Relaxed structures: Ga6P2As3Sb

Biaxial strain was applied to Ga6P2As3Sb in the (001) plane. Positive strain is tensile. The atoms and the rest of the lattice relaxed, so that the only stress is the imposed one.

Ga6P2As3Sb (P-4m2), relaxed in HSE06 (our DFT code):
{"group": "P-4m2", "cell": {"a": 4.02, "c": 17.062}, "sites": [["As", "1c", 0.5, 0.5, 0.5], ["As", "2f", 0.5, 0.5, 0.1786], ["Ga", "2g", 0, 0.5, 0.0956], ["Ga", "2g", 0, 0.5, 0.417], ["Ga", "2g", 0, 0.5, 0.7381], ["P", "2e", 0, 0, 0.3394], ["Sb", "1a", 0, 0, 0]]}

Ga6P2As3Sb (P-4m2), +1% biaxial strain in the (001) plane, relaxed in HSE06 (our DFT code):
{"group": "P-4m2", "cell": {"a": 4.06, "c": 16.916}, "sites": [["As", "1c", 0.5, 0.5, 0.5], ["As", "2f", 0.5, 0.5, 0.1788], ["Ga", "2g", 0, 0.5, 0.0956], ["Ga", "2g", 0, 0.5, 0.417], ["Ga", "2g", 0, 0.5, 0.7379], ["P", "2e", 0, 0, 0.3395], ["Sb", "1a", 0, 0, 0]]}

Ga6P2As3Sb (P-4m2), +1% biaxial strain in the (001) plane, relaxed in PBEsol (our DFT code):
{"group": "P-4m2", "cell": {"a": 4.047, "c": 16.787}, "sites": [["As", "1c", 0.5, 0.5, 0.5], ["As", "2f", 0.5, 0.5, 0.1791], ["Ga", "2g", 0, 0.5, 0.0959], ["Ga", "2g", 0, 0.5, 0.417], ["Ga", "2g", 0, 0.5, 0.7376], ["P", "2e", 0, 0, 0.3397], ["Sb", "1a", 0, 0, 0]]}

Ga6P2As3Sb (P-4m2), +1% biaxial strain in the (001) plane, relaxed in r2SCAN (our DFT code):
{"group": "P-4m2", "cell": {"a": 4.054, "c": 16.844}, "sites": [["As", "1c", 0.5, 0.5, 0.5], ["As", "2f", 0.5, 0.5, 0.179], ["Ga", "2g", 0, 0.5, 0.0959], ["Ga", "2g", 0, 0.5, 0.4171], ["Ga", "2g", 0, 0.5, 0.7378], ["P", "2e", 0, 0, 0.3396], ["Sb", "1a", 0, 0, 0]]}

Ga6P2As3Sb (P-4m2), +2% biaxial strain in the (001) plane, relaxed in HSE06 (our DFT code):
{"group": "P-4m2", "cell": {"a": 4.1, "c": 16.768}, "sites": [["As", "1c", 0.5, 0.5, 0.5], ["As", "2f", 0.5, 0.5, 0.1789], ["Ga", "2g", 0, 0.5, 0.0957], ["Ga", "2g", 0, 0.5, 0.417], ["Ga", "2g", 0, 0.5, 0.7378], ["P", "2e", 0, 0, 0.3396], ["Sb", "1a", 0, 0, 0]]}

Ga6P2As3Sb (P-4m2), +2% biaxial strain in the (001) plane, relaxed in PBEsol (our DFT code):
{"group": "P-4m2", "cell": {"a": 4.087, "c": 16.629}, "sites": [["As", "1c", 0.5, 0.5, 0.5], ["As", "2f", 0.5, 0.5, 0.1793], ["Ga", "2g", 0, 0.5, 0.0961], ["Ga", "2g", 0, 0.5, 0.417], ["Ga", "2g", 0, 0.5, 0.7374], ["P", "2e", 0, 0, 0.3397], ["Sb", "1a", 0, 0, 0]]}

Ga6P2As3Sb (P-4m2), +2% biaxial strain in the (001) plane, relaxed in r2SCAN (our DFT code):
{"group": "P-4m2", "cell": {"a": 4.094, "c": 16.695}, "sites": [["As", "1c", 0.5, 0.5, 0.5], ["As", "2f", 0.5, 0.5, 0.1791], ["Ga", "2g", 0, 0.5, 0.0959], ["Ga", "2g", 0, 0.5, 0.4171], ["Ga", "2g", 0, 0.5, 0.7377], ["P", "2e", 0, 0, 0.3397], ["Sb", "1a", 0, 0, 0]]}

Ga6P2As3Sb (P-4m2), +3% biaxial strain in the (001) plane, relaxed in HSE06 (our DFT code):
{"group": "P-4m2", "cell": {"a": 4.14, "c": 16.618}, "sites": [["As", "1c", 0.5, 0.5, 0.5], ["As", "2f", 0.5, 0.5, 0.1791], ["Ga", "2g", 0, 0.5, 0.0958], ["Ga", "2g", 0, 0.5, 0.4171], ["Ga", "2g", 0, 0.5, 0.7376], ["P", "2e", 0, 0, 0.3397], ["Sb", "1a", 0, 0, 0]]}

Ga6P2As3Sb (P-4m2), +3% biaxial strain in the (001) plane, relaxed in PBEsol (our DFT code):
{"group": "P-4m2", "cell": {"a": 4.127, "c": 16.468}, "sites": [["As", "1c", 0.5, 0.5, 0.5], ["As", "2f", 0.5, 0.5, 0.1795], ["Ga", "2g", 0, 0.5, 0.0962], ["Ga", "2g", 0, 0.5, 0.4171], ["Ga", "2g", 0, 0.5, 0.7372], ["P", "2e", 0, 0, 0.3398], ["Sb", "1a", 0, 0, 0]]}

Ga6P2As3Sb (P-4m2), +3% biaxial strain in the (001) plane, relaxed in r2SCAN (our DFT code):
{"group": "P-4m2", "cell": {"a": 4.134, "c": 16.543}, "sites": [["As", "1c", 0.5, 0.5, 0.5], ["As", "2f", 0.5, 0.5, 0.1793], ["Ga", "2g", 0, 0.5, 0.096], ["Ga", "2g", 0, 0.5, 0.4172], ["Ga", "2g", 0, 0.5, 0.7375], ["P", "2e", 0, 0, 0.3398], ["Sb", "1a", 0, 0, 0]]}

Ga6P2As3Sb (P-4m2), +3% biaxial strain in the (001) plane, relaxed in LDA (CP2K):
{"group": "P-4m2", "cell": {"a": 4.099, "c": 16.356}, "sites": [["As", "1c", 0.5, 0.5, 0.5], ["As", "2f", 0.5, 0.5, 0.1792], ["Ga", "2g", 0, 0.5, 0.0957], ["Ga", "2g", 0, 0.5, 0.417], ["Ga", "2g", 0, 0.5, 0.7374], ["P", "2e", 0, 0, 0.3397], ["Sb", "1a", 0, 0, 0]]}

Ga6P2As3Sb (P-4m2), +3% biaxial strain in the (001) plane, other dimensions held, relaxed in HSE06 (our DFT code):
{"group": "P-4m2", "cell": {"a": 4.14, "c": 17.064}, "sites": [["As", "1c", 0.5, 0.5, 0.5], ["As", "2f", 0.5, 0.5, 0.1787], ["Ga", "2g", 0, 0.5, 0.0955], ["Ga", "2g", 0, 0.5, 0.4171], ["Ga", "2g", 0, 0.5, 0.738], ["P", "2e", 0, 0, 0.3395], ["Sb", "1a", 0, 0, 0]]}

Ga6P2As3Sb (P-4m2), +3% biaxial strain in the (001) plane, other dimensions held, relaxed in PBEsol (our DFT code):
{"group": "P-4m2", "cell": {"a": 4.127, "c": 16.942}, "sites": [["As", "1c", 0.5, 0.5, 0.5], ["As", "2f", 0.5, 0.5, 0.1791], ["Ga", "2g", 0, 0.5, 0.0957], ["Ga", "2g", 0, 0.5, 0.417], ["Ga", "2g", 0, 0.5, 0.7377], ["P", "2e", 0, 0, 0.3396], ["Sb", "1a", 0, 0, 0]]}

Ga6P2As3Sb (P-4m2), +3% biaxial strain in the (001) plane, other dimensions held, relaxed in r2SCAN (our DFT code):
{"group": "P-4m2", "cell": {"a": 4.134, "c": 16.992}, "sites": [["As", "1c", 0.5, 0.5, 0.5], ["As", "2f", 0.5, 0.5, 0.1789], ["Ga", "2g", 0, 0.5, 0.0956], ["Ga", "2g", 0, 0.5, 0.4171], ["Ga", "2g", 0, 0.5, 0.7379], ["P", "2e", 0, 0, 0.3396], ["Sb", "1a", 0, 0, 0]]}
